Relaxed structures: CuInW2O8

One point defect at a time was put into CuInW2O8: O vacancy (site 2 of 4); W vacancy (site 2 of 2); W interstitial. The perfect cell has 24 atoms. Its lattice was held, and the atoms relaxed.

CuInW2O8 (P2), relaxed in HSE06:
{"group": "P2", "cell": {"a": 4.865, "b": 5.859, "c": 4.981, "beta": 90.79}, "sites": [["Cu", "1d", 0.5, 0.7233, 0.5], ["In", "1c", 0.5, 0.3321, 0], ["O", "2e", 0.1955, 0.897, 0.6922], ["O", "2e", 0.2175, 0.1032, 0.1881], ["O", "2e", 0.2443, 0.3567, 0.6493], ["O", "2e", 0.25, 0.6241, 0.1388], ["W", "1a", 0, 0.8146, 0], ["W", "1b", 0, 0.168, 0.5]]}

CuInW2O8 (P2), relaxed in PBEsol:
{"group": "P2", "cell": {"a": 4.786, "b": 5.802, "c": 4.979, "beta": 91.15}, "sites": [["Cu", "1d", 0.5, 0.6965, 0.5], ["In", "1c", 0.5, 0.3352, 0], ["O", "2e", 0.2072, 0.8947, 0.689], ["O", "2e", 0.217, 0.1028, 0.1852], ["O", "2e", 0.2492, 0.3665, 0.6453], ["O", "2e", 0.2567, 0.6274, 0.1527], ["W", "1a", 0, 0.8192, 0], ["W", "1b", 0, 0.1663, 0.5]]}

CuInW2O8 (P2), relaxed in r2SCAN+rVV10:
{"group": "P2", "cell": {"a": 4.79, "b": 5.779, "c": 4.975, "beta": 91.01}, "sites": [["Cu", "1d", 0.5, 0.6975, 0.5], ["In", "1c", 0.5, 0.3331, 0], ["O", "2e", 0.207, 0.8961, 0.6909], ["O", "2e", 0.2183, 0.1028, 0.187], ["O", "2e", 0.2484, 0.3684, 0.646], ["O", "2e", 0.2549, 0.6244, 0.1511], ["W", "1a", 0, 0.8165, 0], ["W", "1b", 0, 0.1695, 0.5]]}

A neutral O vacancy (site 2 of 4) in CuInW2O8 (P2), 24-atom cell, relaxed in HSE06:
23
Lattice="-4.804 0 -4.9735 4.9268 0 -4.9881 4.8654 -5.8589 -0.0073" pbc="T T T"
O 1.356 -2.003 -9.478
O -0.922 -0.528 -8.41
O 3.726 -3.698 -8.194
Cu 2.42 -1.525 -7.642
W 4.913 -4.816 -7.497
O 1.332 -4.024 -6.653
O 6.078 -3.704 -6.73
O 1.056 -0.585 -6.545
O 3.917 -5.266 -5.889
O 3.694 -2.181 -5.757
O -1.08 -2.185 -5.676
In 7.284 -3.832 -4.965
W 0.151 -1.083 -4.998
W 4.765 -0.981 -5.049
In 2.555 -3.946 -4.929
O 1.364 -2.196 -4.306
O 5.975 -5.266 -4.028
O 1.067 -5.194 -4.025
O -0.808 -0.709 -3.388
O 3.647 -3.853 -3.108
Cu 2.666 -1.887 -2.516
W 4.885 -5.018 -2.432
O 3.718 -5.211 -0.848

A neutral O vacancy (site 2 of 4) in CuInW2O8 (P2), 24-atom cell, relaxed in PBEsol:
23
Lattice="-4.7095 0 -4.9558 4.8624 0 -5.0016 4.7859 -5.8021 -0.0229" pbc="T T T"
O 1.373 -2.02 -9.334
O 3.684 -3.618 -8.196
Cu 2.448 -1.728 -7.55
W 4.885 -4.776 -7.516
O 6.033 -3.587 -6.775
O 1.351 -3.895 -6.694
O 1.113 -0.591 -6.572
O 3.892 -5.207 -5.893
O 3.629 -2.145 -5.837
O -1.11 -2.133 -5.749
In 2.529 -3.889 -4.951
In 7.194 -3.794 -4.997
W 0.144 -1.051 -5.008
W 4.72 -0.98 -5.025
O 1.374 -2.161 -4.256
O 5.904 -5.226 -4.055
O 1.084 -5.17 -4.044
O -0.841 -0.708 -3.379
O 3.775 -0.538 -3.432
O 3.587 -3.769 -3.119
W 4.819 -4.964 -2.464
Cu 2.553 -1.893 -2.54
O 3.681 -5.171 -0.868

A neutral O vacancy (site 2 of 4) in CuInW2O8 (P2), 24-atom cell, relaxed in r2SCAN:
23
Lattice="-4.7381 0 -4.9679 4.8809 0 -5.0033 4.8095 -5.8116 -0.0177" pbc="T T T"
O 1.365 -2.026 -9.375
O -0.93 -0.535 -8.41
O 3.701 -3.631 -8.208
Cu 2.446 -1.708 -7.564
W 4.897 -4.776 -7.519
O 6.054 -3.611 -6.771
O 1.343 -3.902 -6.692
O 1.1 -0.591 -6.564
O 3.893 -5.214 -5.906
O 3.644 -2.158 -5.827
O -1.104 -2.153 -5.741
In 2.534 -3.899 -4.95
In 7.223 -3.805 -4.993
W 0.139 -1.065 -5.011
W 4.739 -0.989 -5.041
O 1.364 -2.172 -4.267
O 1.082 -5.169 -4.04
O 5.93 -5.229 -4.047
O -0.845 -0.697 -3.396
O 3.612 -3.778 -3.129
W 4.843 -4.961 -2.456
Cu 2.57 -1.881 -2.536
O 3.69 -5.177 -0.871

A neutral O vacancy (site 2 of 4) in CuInW2O8 (P2), 24-atom cell, relaxed in r2SCAN+rVV10:
23
Lattice="-4.7194 0 -4.9575 4.8596 0 -4.9909 4.7895 -5.7786 -0.0167" pbc="T T T"
O 1.362 -2.034 -9.333
O -0.934 -0.534 -8.391
O 3.687 -3.599 -8.194
W 4.879 -4.748 -7.503
Cu 2.435 -1.733 -7.537
O 6.034 -3.574 -6.762
O 1.345 -3.852 -6.681
O 1.104 -0.584 -6.548
O 3.875 -5.184 -5.892
O 3.631 -2.156 -5.817
O -1.111 -2.147 -5.744
In 7.199 -3.794 -4.989
W 0.125 -1.061 -5.003
W 4.73 -0.994 -5.024
In 2.525 -3.874 -4.931
O 1.348 -2.164 -4.248
O 5.915 -5.206 -4.035
O 1.086 -5.15 -4.033
O -0.857 -0.687 -3.394
O 3.607 -3.741 -3.122
W 4.834 -4.923 -2.453
Cu 2.5 -1.839 -2.516
O 3.683 -5.157 -0.874

A neutral W vacancy (site 2 of 2) in CuInW2O8 (P2), 24-atom cell, spin-polarized, relaxed in HSE06:
23
Lattice="-4.804 0 -4.9735 4.9268 0 -4.9881 4.8654 -5.8589 -0.0073" pbc="T T T"
O 1.368 -2.057 -9.201
O 3.748 -3.553 -8.194
Cu 2.525 -2.124 -7.475
W 5.096 -5.118 -7.239
O 1.302 -3.553 -6.755
O 6.216 -3.721 -6.722
O 1.236 -0.583 -6.722
O 3.859 -5.086 -5.965
O -1.395 -2.149 -5.986
O 3.682 -2.057 -5.748
In 2.375 -3.962 -5.035
W 4.927 -0.977 -4.988
In 7.478 -3.962 -4.941
O 0.966 -5.191 -4.089
O 5.994 -5.086 -4.011
O 1.518 -2.149 -3.976
O 3.882 -0.616 -3.421
O 3.637 -3.721 -3.254
O -1.113 -0.583 -3.24
W 4.758 -5.118 -2.737
Cu 2.463 -2.076 -2.494
O 1.045 -0.616 -1.567
O 3.961 -5.191 -0.899

A neutral W vacancy (site 2 of 2) in CuInW2O8 (P2), 24-atom cell, spin-polarized, relaxed in PBEsol:
23
Lattice="-4.7095 0 -4.9558 4.8624 0 -5.0016 4.7859 -5.8021 -0.0229" pbc="T T T"
O 1.407 -2.059 -9.193
O 3.783 -3.548 -8.143
Cu 2.508 -2.028 -7.479
W 4.995 -5.05 -7.236
O 1.232 -3.548 -6.816
O 6.143 -3.69 -6.702
O 1.242 -0.63 -6.738
O -1.294 -2.139 -6.035
O 3.768 -5.055 -5.933
O 3.608 -2.059 -5.766
In 2.284 -3.831 -5.047
In 7.44 -3.831 -4.956
W 4.862 -0.952 -5.002
O 0.972 -5.157 -4.074
O 5.956 -5.055 -4.07
O 1.447 -2.139 -3.922
O 3.8 -0.612 -3.434
O 3.581 -3.69 -3.301
O -1.089 -0.63 -3.219
W 4.73 -5.05 -2.767
Cu 2.431 -2.054 -2.501
O 1.062 -0.612 -1.568
O 3.891 -5.157 -0.928

A neutral W vacancy (site 2 of 2) in CuInW2O8 (P2), 24-atom cell, spin-polarized, relaxed in r2SCAN:
23
Lattice="-4.7381 0 -4.9679 4.8809 0 -5.0033 4.8095 -5.8116 -0.0177" pbc="T T T"
O 1.401 -2.066 -9.21
O 3.779 -3.536 -8.172
Cu 2.512 -2.062 -7.487
W 5.03 -5.058 -7.239
O 1.244 -3.536 -6.803
O 6.165 -3.692 -6.707
O 1.247 -0.616 -6.748
O 3.795 -5.068 -5.952
O -1.305 -2.121 -6.024
O 3.622 -2.066 -5.765
In 2.309 -3.869 -5.055
In 7.452 -3.869 -4.952
W 4.881 -0.964 -5.003
O 0.97 -5.165 -4.084
O 5.967 -5.068 -4.054
O 1.448 -2.121 -3.947
O 3.819 -0.624 -3.437
O 3.597 -3.692 -3.3
O -1.104 -0.616 -3.223
W 4.732 -5.058 -2.768
Cu 2.44 -2.029 -2.502
O 1.062 -0.624 -1.566
O 3.911 -5.165 -0.92

A neutral W vacancy (site 2 of 2) in CuInW2O8 (P2), 24-atom cell, spin-polarized, relaxed in r2SCAN+rVV10:
23
Lattice="-4.7194 0 -4.9575 4.8596 0 -4.9909 4.7895 -5.7786 -0.0167" pbc="T T T"
O 1.401 -2.064 -9.187
O 3.772 -3.52 -8.146
Cu 2.5 -2.045 -7.47
W 5.002 -5.024 -7.214
O 1.228 -3.52 -6.793
O 6.138 -3.662 -6.685
O 1.244 -0.62 -6.73
O -1.283 -2.096 -6.015
O 3.77 -5.051 -5.927
O 3.599 -2.064 -5.752
In 2.289 -3.839 -5.042
W 4.86 -0.963 -4.991
In 7.431 -3.839 -4.94
O 0.966 -5.142 -4.071
O 5.949 -5.051 -4.055
O 1.423 -2.096 -3.933
O 3.795 -0.626 -3.426
O 3.581 -3.662 -3.297
O -1.104 -0.62 -3.219
W 4.717 -5.024 -2.768
Cu 2.43 -2.002 -2.495
O 1.065 -0.626 -1.565
O 3.894 -5.142 -0.92

A neutral W interstitial in CuInW2O8 (P2), 24-atom cell, spin-polarized, relaxed in HSE06:
25
Lattice="-4.804 0 -4.9735 4.9268 0 -4.9881 4.8654 -5.8589 -0.0073" pbc="T T T"
O 1.335 -2.16 -9.169
O 3.666 -3.795 -8.079
W 2.525 -2.26 -7.475
W 4.803 -5.186 -7.23
O 1.384 -3.795 -6.871
O 6.082 -4.022 -6.726
O 1.16 -0.994 -6.697
O 3.715 -2.16 -5.781
O -1.141 -2.104 -5.768
O 3.686 -5.176 -5.65
In 7.621 -3.814 -5.115
W 4.927 -1.004 -4.988
W 0.061 -0.838 -4.981
In 2.232 -3.814 -4.861
O 6.168 -5.176 -4.326
O 1.264 -2.104 -4.194
O 1.002 -5.315 -4.071
O 3.877 -0.663 -3.442
O -1.037 -0.994 -3.264
O 3.772 -4.022 -3.25
W 5.05 -5.186 -2.746
Cu 2.463 -5.559 -2.494
Cu 2.463 -1.824 -2.494
O 1.05 -0.663 -1.546
O 3.925 -5.315 -0.917

A neutral W interstitial in CuInW2O8 (P2), 24-atom cell, spin-polarized, relaxed in PBEsol (doubtful):
25
Lattice="-4.7095 0 -4.9558 4.8624 0 -5.0016 4.7859 -5.8021 -0.0229" pbc="T T T"
O 1.387 -2.132 -9.09
O 3.644 -3.738 -8.081
W 2.508 -2.246 -7.479
W 4.728 -5.145 -7.274
O 1.371 -3.738 -6.878
O 6.031 -3.94 -6.768
O 1.201 -0.985 -6.65
O 3.628 -2.132 -5.869
O -1.111 -2.087 -5.817
O 3.63 -5.128 -5.683
In 7.483 -3.762 -5.156
W 4.862 -0.988 -5.002
W 0.076 -0.829 -4.979
In 2.242 -3.762 -4.847
O 6.094 -5.128 -4.32
O 1.003 -5.263 -4.065
O 1.264 -2.087 -4.14
O 3.779 -0.703 -3.414
O -1.048 -0.985 -3.308
O 3.693 -3.94 -3.236
W 4.997 -5.145 -2.729
Cu 2.431 -5.495 -2.501
Cu 2.431 -1.862 -2.501
O 1.083 -0.703 -1.587
O 3.859 -5.263 -0.937

A neutral W interstitial in CuInW2O8 (P2), 24-atom cell, spin-polarized, relaxed in r2SCAN:
25
Lattice="-4.7381 0 -4.9679 4.8809 0 -5.0033 4.8095 -5.8116 -0.0177" pbc="T T T"
O 1.36 -2.175 -9.16
O 3.641 -3.757 -8.12
W 2.512 -2.238 -7.487
W 4.743 -5.142 -7.265
O 1.382 -3.757 -6.854
O 6.04 -3.952 -6.767
O 1.182 -0.978 -6.685
O 3.664 -2.175 -5.815
O -1.12 -2.085 -5.817
O 3.637 -5.131 -5.675
In 7.522 -3.766 -5.154
W 4.881 -0.999 -5.003
W 0.071 -0.824 -4.986
In 2.24 -3.766 -4.852
O 6.124 -5.131 -4.331
O 1.263 -2.085 -4.154
O 1.011 -5.281 -4.073
O 3.809 -0.693 -3.429
O -1.039 -0.978 -3.287
O 3.722 -3.952 -3.24
W 5.019 -5.142 -2.741
Cu 2.44 -5.491 -2.502
Cu 2.44 -1.841 -2.502
O 1.072 -0.693 -1.574
O 3.87 -5.281 -0.93

A neutral W interstitial in CuInW2O8 (P2), 24-atom cell, spin-polarized, relaxed in r2SCAN+rVV10:
25
Lattice="-4.7194 0 -4.9575 4.8596 0 -4.9909 4.7895 -5.7786 -0.0167" pbc="T T T"
O 1.355 -2.175 -9.137
O 3.625 -3.734 -8.111
W 2.5 -2.227 -7.47
W 4.72 -5.114 -7.248
O 6.007 -3.909 -6.753
O 1.375 -3.734 -6.828
O 1.176 -0.969 -6.67
O 3.645 -2.175 -5.802
O -1.111 -2.077 -5.813
O 3.612 -5.102 -5.661
In 7.49 -3.743 -5.146
W 4.86 -1 -4.991
W 0.07 -0.816 -4.974
In 2.229 -3.743 -4.836
O 6.107 -5.102 -4.321
O 1.006 -5.254 -4.06
O 1.251 -2.077 -4.135
O 3.782 -0.694 -3.422
O -1.036 -0.969 -3.278
O 3.712 -3.909 -3.229
W 4.999 -5.114 -2.734
Cu 2.43 -5.443 -2.495
Cu 2.43 -1.848 -2.495
O 1.077 -0.694 -1.569
O 3.854 -5.254 -0.931
